Relaxed structures: Cs2Ca2PAs

In Cs2Ca2PAs, one Ca atom in 8 was replaced by Na, Ag or La. All runs used one cell of 24 atoms, in which the atoms and the lattice relaxed.

Na substituting for Ca in Cs2Ca2PAs (P4mm), 1 in 8, spin-polarized, relaxed in r2SCAN:
{"group": "Imm2", "cell": {"a": 10.241, "b": 10.272, "c": 16.376}, "sites": [["As", "4c", 0.2454, 0, 0.024], ["As", "4c", 0.249, 0.5, 0.024], ["Ca", "2a", 0, 0, 0.4356], ["Ca", "2a", 0, 0, 0.9285], ["Ca", "2b", 0, 0.5, 0.9326], ["Ca", "8e", 0.2485, 0.2511, 0.4326], ["Cs", "4c", 0.2406, 0.5, 0.2503], ["Cs", "4c", 0.2497, 0, 0.2496], ["Cs", "4d", 0, 0.2499, 0.1204], ["Cs", "4d", 0, 0.2555, 0.6209], ["Na", "2b", 0, 0.5, 0.4329], ["P", "4d", 0, 0.2442, 0.3475], ["P", "4d", 0, 0.2512, 0.8487]]}

Na substituting for Ca in Cs2Ca2PAs (P4mm), 1 in 8, spin-polarized, relaxed in PBEsol:
{"group": "Imm2", "cell": {"a": 10.128, "b": 10.166, "c": 16.038}, "sites": [["As", "4c", 0.2448, 0.5, 0.5262], ["As", "4c", 0.2492, 0, 0.5254], ["Ca", "2a", 0, 0, 0.4322], ["Ca", "2b", 0, 0.5, 0.4285], ["Ca", "2b", 0, 0.5, 0.935], ["Ca", "8e", 0.2479, 0.2483, 0.9325], ["Cs", "4c", 0.2402, 0, 0.7503], ["Cs", "4c", 0.249, 0.5, 0.7499], ["Cs", "4d", 0, 0.2445, 0.1211], ["Cs", "4d", 0, 0.2502, 0.6202], ["Na", "2a", 0, 0, 0.9327], ["P", "4d", 0, 0.2489, 0.3475], ["P", "4d", 0, 0.2563, 0.8456]]}

Na substituting for Ca in Cs2Ca2PAs (P4mm), 1 in 8, spin-polarized, relaxed in r2SCAN+D4:
{"group": "Imm2", "cell": {"a": 10.2, "b": 10.24, "c": 16.332}, "sites": [["As", "4c", 0.2454, 0.5, 0.5246], ["As", "4c", 0.2491, 0, 0.5243], ["Ca", "2a", 0, 0, 0.4325], ["Ca", "2b", 0, 0.5, 0.4284], ["Ca", "2b", 0, 0.5, 0.9354], ["Ca", "8e", 0.2483, 0.2488, 0.9326], ["Cs", "4c", 0.2407, 0, 0.7501], ["Cs", "4c", 0.2498, 0.5, 0.7494], ["Cs", "4d", 0, 0.2449, 0.1214], ["Cs", "4d", 0, 0.2498, 0.6208], ["Na", "2a", 0, 0, 0.9326], ["P", "4d", 0, 0.2489, 0.3482], ["P", "4d", 0, 0.2556, 0.847]]}

Ag substituting for Ca in Cs2Ca2PAs (P4mm), 1 in 8, spin-polarized, relaxed in r2SCAN:
{"group": "Imm2", "cell": {"a": 10.118, "b": 10.167, "c": 16.391}, "sites": [["Ag", "2b", 0, 0.5, 0.3246], ["As", "4d", 0, 0.2498, 0.7264], ["As", "4d", 0, 0.2546, 0.2262], ["Ca", "2a", 0, 0, 0.3189], ["Ca", "2a", 0, 0, 0.8151], ["Ca", "2b", 0, 0.5, 0.8171], ["Ca", "8e", 0.2449, 0.2535, 0.317], ["Cs", "4c", 0.2413, 0.5, 0.1326], ["Cs", "4c", 0.2465, 0.5, 0.6286], ["Cs", "4d", 0, 0.2546, 0.9997], ["Cs", "4d", 0, 0.2553, 0.4988], ["P", "4c", 0.2411, 0.5, 0.3986], ["P", "4c", 0.2498, 0.5, 0.9018]]}

Ag substituting for Ca in Cs2Ca2PAs (P4mm), 1 in 8, spin-polarized, relaxed in PBEsol:
{"group": "Imm2", "cell": {"a": 9.999, "b": 10.041, "c": 16.062}, "sites": [["Ag", "2b", 0, 0.5, 0.3231], ["As", "4d", 0, 0.2492, 0.725], ["As", "4d", 0, 0.2584, 0.2252], ["Ca", "2a", 0, 0, 0.3179], ["Ca", "2a", 0, 0, 0.8171], ["Ca", "2b", 0, 0.5, 0.8171], ["Ca", "8e", 0.2446, 0.254, 0.3173], ["Cs", "4c", 0.2436, 0.5, 0.1325], ["Cs", "4c", 0.2458, 0.5, 0.6283], ["Cs", "4d", 0, 0.2547, 0.4983], ["Cs", "4d", 0, 0.2565, 0], ["P", "4c", 0.2379, 0.5, 0.4], ["P", "4c", 0.2498, 0, 0.403]]}

Ag substituting for Ca in Cs2Ca2PAs (P4mm), 1 in 8, spin-polarized, relaxed in r2SCAN+D4:
{"group": "Imm2", "cell": {"a": 10.082, "b": 10.134, "c": 16.332}, "sites": [["Ag", "2b", 0, 0.5, 0.3248], ["As", "4d", 0, 0.2498, 0.7261], ["As", "4d", 0, 0.2546, 0.2257], ["Ca", "2a", 0, 0, 0.3187], ["Ca", "2a", 0, 0, 0.8152], ["Ca", "2b", 0, 0.5, 0.8171], ["Ca", "8e", 0.2447, 0.2536, 0.3171], ["Cs", "4c", 0.2412, 0.5, 0.132], ["Cs", "4c", 0.2463, 0.5, 0.6281], ["Cs", "4d", 0, 0.2541, 0.9998], ["Cs", "4d", 0, 0.2545, 0.4993], ["P", "4c", 0.2411, 0.5, 0.3993], ["P", "4c", 0.25, 0.5, 0.9023]]}

La substituting for Ca in Cs2Ca2PAs (P4mm), 1 in 8, spin-polarized, relaxed in r2SCAN:
{"group": "Imm2", "cell": {"a": 10.392, "b": 10.395, "c": 16.21}, "sites": [["As", "4c", 0.2492, 0, 0.5202], ["As", "4c", 0.2493, 0.5, 0.5218], ["Ca", "2a", 0, 0, 0.4302], ["Ca", "2a", 0, 0, 0.935], ["Ca", "2b", 0, 0.5, 0.4327], ["Ca", "8e", 0.2455, 0.2544, 0.4326], ["Cs", "4c", 0.2462, 0, 0.2444], ["Cs", "4c", 0.2489, 0.5, 0.2452], ["Cs", "4d", 0, 0.2478, 0.1258], ["Cs", "4d", 0, 0.2514, 0.6257], ["La", "2b", 0, 0.5, 0.9307], ["P", "4d", 0, 0.2487, 0.8521], ["P", "4d", 0, 0.2509, 0.3508]]}

La substituting for Ca in Cs2Ca2PAs (P4mm), 1 in 8, spin-polarized, relaxed in PBEsol:
{"group": "Imm2", "cell": {"a": 10.268, "b": 10.275, "c": 15.918}, "sites": [["As", "4c", 0.2494, 0, 0.5238], ["As", "4c", 0.2495, 0.5, 0.5222], ["Ca", "2a", 0, 0, 0.4324], ["Ca", "2b", 0, 0.5, 0.4305], ["Ca", "2b", 0, 0.5, 0.9342], ["Ca", "8e", 0.2459, 0.2459, 0.4323], ["Cs", "4c", 0.2471, 0.5, 0.2462], ["Cs", "4c", 0.2488, 0, 0.2461], ["Cs", "4d", 0, 0.2483, 0.6246], ["Cs", "4d", 0, 0.2523, 0.1244], ["La", "2a", 0, 0, 0.9307], ["P", "4d", 0, 0.2493, 0.3491], ["P", "4d", 0, 0.251, 0.8504]]}

La substituting for Ca in Cs2Ca2PAs (P4mm), 1 in 8, spin-polarized, relaxed in r2SCAN+D4:
{"group": "Imm2", "cell": {"a": 10.356, "b": 10.359, "c": 16.169}, "sites": [["As", "4c", 0.249, 0, 0.0208], ["As", "4c", 0.2493, 0.5, 0.0222], ["Ca", "2a", 0, 0, 0.4349], ["Ca", "2a", 0, 0, 0.9302], ["Ca", "2b", 0, 0.5, 0.9325], ["Ca", "8e", 0.2456, 0.2543, 0.9325], ["Cs", "4c", 0.2468, 0, 0.7446], ["Cs", "4c", 0.2495, 0.5, 0.7451], ["Cs", "4d", 0, 0.2474, 0.626], ["Cs", "4d", 0, 0.2517, 0.1255], ["La", "2b", 0, 0.5, 0.431], ["P", "4d", 0, 0.2486, 0.3515], ["P", "4d", 0, 0.2508, 0.8502]]}
